Monoclinic Pd2AgAu from first principles

This crystal was modelled from PdAg (R-3m) by replacing 50% of the Ag by Au in an ordered pattern.

How was it computed?
r2SCAN: meta-GGA DFT (our DFT code), gave the structure
HSE06: hybrid DFT (our DFT code), relaxed for itself
PBEsol: plane-wave DFT (our DFT code), relaxed for itself
SevenNet-0: machine-learned potential, relaxed for itself

Computing times, on virtual CPUs of a shared AMD EPYC server
Method | k-points | One run
r2SCAN (our DFT code) | 9×14×9 | 83 s on 1 CPU
r2SCAN (VASP) | 9×14×9 | not given
PBEsol (our DFT code) | 9×14×9 | 50 s on 1 CPU
r2SCAN+SOC (VASP) | 9×14×9 | not given
r2SCAN (our DFT code, second run) | 9×14×9 | 61 s on 1 CPU
MS-PBEl (VASP) | 9×14×9 | not given
HISS (our DFT code) | 7×11×7 | 48 s on 4 CPUs
HSE06 (our DFT code) | 7×11×7 | 43 s on 4 CPUs
SevenNet-0 | n/a | under 1 s on 1 CPU
PBEsol+DMFT (w2dynamics) | 14×10×8 | not given
One run is the wall time to compute the 4-atom cell from scratch, at fixed geometry with those k-points, plus any analysis of its bands, orbitals and charges, which differs between methods. DMFT's k-points and times are for primitive cells, which can have fewer atoms, and one run covers its bands and all the iterations of its loop.

HSE06 tends to make a metal's bands too wide and its moments too large, so a GGA is often nearer to measurement. The density of states is a broadened average over interpolated bands, and can be 20% or more from the value at the Fermi level itself.

What does the calculation predict?
Property | Method and value
Formation energy (eV/atom) | r2SCAN gives −0.100, HSE06 gives −0.126, PBEsol gives −0.074, SevenNet-0 gives −0.055
Volume per atom (Å³) | r2SCAN gives 16.06, HSE06 gives 16.18, PBEsol gives 15.59, SevenNet-0 gives 16.70
Bulk modulus (GPa) | PBEsol gives 175, SevenNet-0 gives 130
Density of states at E_F (states/eV per atom) | r2SCAN gives 0.52, HSE06 gives 0.33, PBEsol gives 0.59
Shear modulus (GPa) | PBEsol gives 54, SevenNet-0 gives 24
Debye temperature from elasticity (K) | PBEsol gives 266, SevenNet-0 gives 182

It has no band gap in r2SCAN, and the states at the Fermi level are mainly Pd d. It has none in HISS or HSE06 either. Dynamical mean-field theory (PBEsol+DMFT in w2dynamics; U = 5.1 eV and J = 0.7 eV on Pd d) describes the paramagnet at 600 K. Such results depend on U and J. The paramagnet is a Fermi liquid. It has a mass enhancement of 1.1 and no large unscreened d moment.

What has been measured?
A sample of this composition has been made, with a cell that fits Fm-3m (Iyengar et al., 1978).

What is known of its stability?
At 0 K, r2SCAN finds no imaginary vibration at the zone centre.

Where are the atoms?
The crystal is monoclinic (P2/m). Its primitive cell in fractional coordinates:
a, b, c = 4.92, 2.832, 4.894 Å; α, β, γ = 90°, 109.58°, 90°
Pd 0 0 0
Pd 0.5 0.5 0
Au 0 0.5 0.5
Ag 0.5 0 0.5